Relaxed structures: HgCN2

Biaxial strain was applied to HgCN2 in the (010) plane. Positive strain is tensile. The atoms and the rest of the lattice relaxed, so that the only stress is the imposed one.

HgCN2 (P21/c), -3% biaxial strain in the (010) plane, relaxed in r2SCAN+rVV10:
{"group": "P2_1/c", "cell": {"a": 5.322, "b": 7.167, "c": 6.522, "beta": 111.4}, "sites": [["C", "4e", 0.4387, 0.1341, 0.2714], ["Hg", "4e", 0.0055, 0.6163, 0.7548], ["N", "4e", 0.1822, 0.1355, 0.2061], ["N", "4e", 0.3224, 0.6305, 0.1741]]}

HgCN2 (P21/c), -3% biaxial strain in the (010) plane, relaxed in rVV10:
{"group": "P2_1/c", "cell": {"a": 5.367, "b": 7.267, "c": 6.668, "beta": 111.06}, "sites": [["C", "4e", 0.4409, 0.1316, 0.2721], ["Hg", "4e", 0.0035, 0.6183, 0.7513], ["N", "4e", 0.1844, 0.1338, 0.1991], ["N", "4e", 0.3202, 0.6272, 0.167]]}

HgCN2 (P21/c), -1.5% biaxial strain in the (010) plane, relaxed in r2SCAN+rVV10:
{"group": "P2_1/c", "cell": {"a": 5.404, "b": 7.081, "c": 6.623, "beta": 111.4}, "sites": [["C", "4e", 0.4363, 0.1364, 0.2733], ["Hg", "4e", 0.0066, 0.615, 0.7554], ["N", "4e", 0.1829, 0.137, 0.2076], ["N", "4e", 0.3286, 0.6336, 0.1724]]}

HgCN2 (P21/c), -1.5% biaxial strain in the (010) plane, relaxed in rVV10:
{"group": "P2_1/c", "cell": {"a": 5.45, "b": 7.18, "c": 6.771, "beta": 111.06}, "sites": [["C", "4e", 0.438, 0.1335, 0.2737], ["Hg", "4e", 0.0046, 0.6172, 0.7522], ["N", "4e", 0.1845, 0.135, 0.2011], ["N", "4e", 0.3271, 0.6299, 0.1665]]}

HgCN2 (P21/c), +1.5% biaxial strain in the (010) plane, relaxed in r2SCAN+rVV10:
{"group": "P2_1/c", "cell": {"a": 5.569, "b": 6.913, "c": 6.825, "beta": 111.4}, "sites": [["C", "4e", 0.4319, 0.1414, 0.2779], ["Hg", "4e", 0.0085, 0.6125, 0.7559], ["N", "4e", 0.1844, 0.1404, 0.2088], ["N", "4e", 0.3399, 0.6401, 0.1662]]}

HgCN2 (P21/c), +1.5% biaxial strain in the (010) plane, relaxed in rVV10:
{"group": "P2_1/c", "cell": {"a": 5.616, "b": 7.016, "c": 6.978, "beta": 111.06}, "sites": [["C", "4e", 0.4326, 0.1378, 0.2773], ["Hg", "4e", 0.0068, 0.6153, 0.7534], ["N", "4e", 0.1854, 0.1375, 0.2034], ["N", "4e", 0.3397, 0.6358, 0.1633]]}

HgCN2 (P21/c), +3% biaxial strain in the (010) plane, relaxed in r2SCAN+rVV10:
{"group": "P2_1/c", "cell": {"a": 5.651, "b": 6.834, "c": 6.926, "beta": 111.4}, "sites": [["C", "4e", 0.4297, 0.1443, 0.2805], ["Hg", "4e", 0.0096, 0.6112, 0.756], ["N", "4e", 0.1851, 0.1422, 0.2091], ["N", "4e", 0.3454, 0.6439, 0.1621]]}

HgCN2 (P21/c), +3% biaxial strain in the (010) plane, relaxed in rVV10:
{"group": "P2_1/c", "cell": {"a": 5.699, "b": 6.942, "c": 7.081, "beta": 111.06}, "sites": [["C", "4e", 0.43, 0.1399, 0.2794], ["Hg", "4e", 0.008, 0.6148, 0.7539], ["N", "4e", 0.1858, 0.1385, 0.2044], ["N", "4e", 0.3457, 0.6388, 0.161]]}

HgCN2 (P21/c), +3% biaxial strain in the (010) plane, other dimensions held, relaxed in r2SCAN+rVV10:
{"group": "P2_1/c", "cell": {"a": 5.651, "b": 6.997, "c": 6.926, "beta": 111.4}, "sites": [["C", "4e", 0.4255, 0.1433, 0.2818], ["Hg", "4e", 0.0114, 0.6135, 0.7573], ["N", "4e", 0.181, 0.1403, 0.2177], ["N", "4e", 0.3501, 0.6438, 0.1667]]}

HgCN2 (P21/c), +3% biaxial strain in the (010) plane, other dimensions held, relaxed in rVV10:
{"group": "P2_1/c", "cell": {"a": 5.699, "b": 7.097, "c": 7.081, "beta": 111.06}, "sites": [["C", "4e", 0.4261, 0.1392, 0.28], ["Hg", "4e", 0.0096, 0.6165, 0.755], ["N", "4e", 0.1817, 0.1371, 0.2107], ["N", "4e", 0.3498, 0.6389, 0.165]]}
